Computed properties of VCuAs (P4/nmm)

VCuAs was built from VMnAs (P4/nmm) by replacing Mn by Cu.

The DFT code relaxed the cell in r2SCAN, with the DFT code's soft PAW datasets, plane waves to 500 eV, Gaussian smearing of 0.1 eV. A copy was also relaxed with the hybrid HSE06 and PBEsol.

Computing times, on virtual CPUs of a shared AMD EPYC server
Method | k-points | One run
r2SCAN | 8×8×2 | 59 s on 1 CPU
PBEsol | 8×8×2 | 47 s on 1 CPU
r2SCAN (second run) | 8×8×2 | 35 s on 1 CPU
HSE06 | 8×8×2 | 78 s on 6 CPUs
PBEsol+DMFT (w2dynamics) | 14×14×8 | not given
One run is the wall time to compute the 12-atom cell from scratch, at fixed geometry with those k-points, plus any analysis of its bands, orbitals and charges, which differs between methods. DMFT's k-points and times are for primitive cells, which can have fewer atoms, and one run covers its bands and all the iterations of its loop.

HSE06 tends to make a metal's bands too wide and its moments too large, so a GGA is often nearer to measurement. The density of states is a broadened average over interpolated bands, and can be 20% or more from the value at the Fermi level itself.

The crystal is tetragonal (P4/nmm). Its 12-atom cell in JSON:
{"lattice_angstrom": [[3.7074, 0.0, 0.0], [0.0, 3.7074, 0.0], [0.0, 0.0, 12.3786]], "species": ["V", "V", "V", "V", "Cu", "Cu", "Cu", "Cu", "As", "As", "As", "As"], "fractional": [[0.0, 0.0, 0.0], [0.5, 0.5, 0.0], [0.0, 0.0, 0.5], [0.5, 0.5, 0.5], [0.5, 0.0, 0.1581], [0.0, 0.5, 0.3419], [0.5, 0.0, 0.6581], [0.0, 0.5, 0.8419], [0.5, 0.0, 0.3568], [0.0, 0.5, 0.1432], [0.5, 0.0, 0.8568], [0.0, 0.5, 0.6432]]}

Method | Formation energy (eV/atom) | Volume per atom (Å³) | Bulk modulus (GPa) | Density of states within 0.4 eV of E_F (states/eV per atom)
r2SCAN | −0.300 | 14.18 | n/a | 0.57
HSE06 | −0.368 | 14.13 | n/a | 0.42
PBEsol | −0.264 | 13.86 | 144 | 0.58

It has no band gap in r2SCAN, and the states at the Fermi level are mainly V d. It has none in HSE06 either. Dynamical mean-field theory (PBEsol+DMFT in w2dynamics; U = 4.9 eV and J = 0.64 eV on V d; a static U of 2 eV on As p) describes the paramagnet at 600 K. Such results depend on U and J, and some true Mott insulators stay metals. The paramagnet is a Fermi liquid. It has a mass enhancement of 1.3 and no large unscreened d moment.

At 0 K, r2SCAN finds no imaginary vibration at the zone centre.